Relaxed structures: CrNi7

In CrNi7, one Ni atom in 21 (site 1 of 3) was replaced by Cu or Ag. All runs used one cell of 24 atoms, in which the atoms and the lattice relaxed.

Cu substituting for Ni (site 1 of 3) in CrNi7 (P-6m2), 1 in 21, spin-polarized, relaxed in PBEsol:
{"group": "R32", "cell": {"a": 8.526, "c": 11.979}, "sites": [["Cr", "9e", 0, 0.6666, 0.5], ["Cu", "3a", 0, 0, 0], ["Ni", "6c", 0, 0, 0.3333], ["Ni", "9d", 0, 0.5002, 0], ["Ni", "9e", 0, 0.1661, 0.5], ["Ni", "18f", 0.0002, 0.1671, 0.8327], ["Ni", "18f", 0.0012, 0.5012, 0.333]]}

Ag substituting for Ni (site 1 of 3) in CrNi7 (P-6m2), 1 in 21, spin-polarized, relaxed in PBEsol:
{"group": "R32", "cell": {"a": 8.585, "c": 12.079}, "sites": [["Ag", "3b", 0, 0, 0.5], ["Cr", "9d", 0, 0.6657, 0], ["Ni", "6c", 0, 0, 0.1661], ["Ni", "9d", 0, 0.1649, 0], ["Ni", "9e", 0, 0.5008, 0.5], ["Ni", "18f", 0.0007, 0.1706, 0.6708], ["Ni", "18f", 0.007, 0.504, 0.8321]]}
